Relaxed structures: ZrTiSi2

Superlattices of ZrTiSi2 and HfTiSi2 were built with (010) interfaces. Each has n planes of Zr and then n of Hf, and n was varied. Indices refer to the conventional cell of the ordered crystal (P21/m). Each stands free: its atoms and lattice relaxed, so the two kinds of layer share one in-plane lattice. The two pure crystals are given unstrained, in the same structure.

HfZrTi2Si4 (Pm), 1 + 1 superlattice, relaxed in r2SCAN:
{"group": "Pm", "cell": {"a": 5.144, "b": 3.705, "c": 6.757, "beta": 91.07}, "sites": [["Hf", "1a", 0.6288, 0, 0.6779], ["Si", "1a", 0.136, 0, 0.5509], ["Si", "1a", 0.352, 0, 0.0345], ["Si", "1b", 0.6487, 0.5, 0.9628], ["Si", "1b", 0.8635, 0.5, 0.452], ["Ti", "1a", 0.874, 0, 0.1757], ["Ti", "1b", 0.1259, 0.5, 0.8237], ["Zr", "1b", 0.3711, 0.5, 0.3226]]}

HfZrTi2Si4 (Pm), 1 + 1 superlattice, relaxed in PBEsol:
{"group": "Pm", "cell": {"a": 5.118, "b": 3.689, "c": 6.704, "beta": 91.12}, "sites": [["Hf", "1a", 0.6297, 0, 0.6777], ["Si", "1a", 0.1374, 0, 0.5511], ["Si", "1a", 0.3501, 0, 0.0345], ["Si", "1b", 0.6504, 0.5, 0.9633], ["Si", "1b", 0.8622, 0.5, 0.4512], ["Ti", "1a", 0.8739, 0, 0.176], ["Ti", "1b", 0.1259, 0.5, 0.8234], ["Zr", "1b", 0.3703, 0.5, 0.3227]]}

HfZrTi2Si4 (P-1), 2 + 2 superlattice, relaxed in PBEsol:
{"group": "P-1", "cell": {"a": 5.121, "b": 6.706, "c": 7.371, "alpha": 90.0, "beta": 90.0, "gamma": 88.91}, "sites": [["Hf", "2i", 0.3701, 0.6774, 0.1246], ["Si", "2i", 0.1367, 0.4505, 0.3742], ["Si", "2i", 0.1387, 0.4495, 0.8758], ["Si", "2i", 0.349, 0.9644, 0.3745], ["Si", "2i", 0.3502, 0.9647, 0.8755], ["Ti", "2i", 0.1247, 0.1759, 0.1244], ["Ti", "2i", 0.1262, 0.1764, 0.6256], ["Zr", "2i", 0.371, 0.6773, 0.6254]]}

HfTiSi2 (P21/m), relaxed in r2SCAN:
{"group": "P2_1/m", "cell": {"a": 5.12, "b": 3.699, "c": 6.718, "beta": 90.95}, "sites": [["Hf", "2e", 0.3714, 0.25, 0.3229], ["Si", "2e", 0.1369, 0.75, 0.5493], ["Si", "2e", 0.3517, 0.75, 0.0365], ["Ti", "2e", 0.1264, 0.25, 0.8237]]}
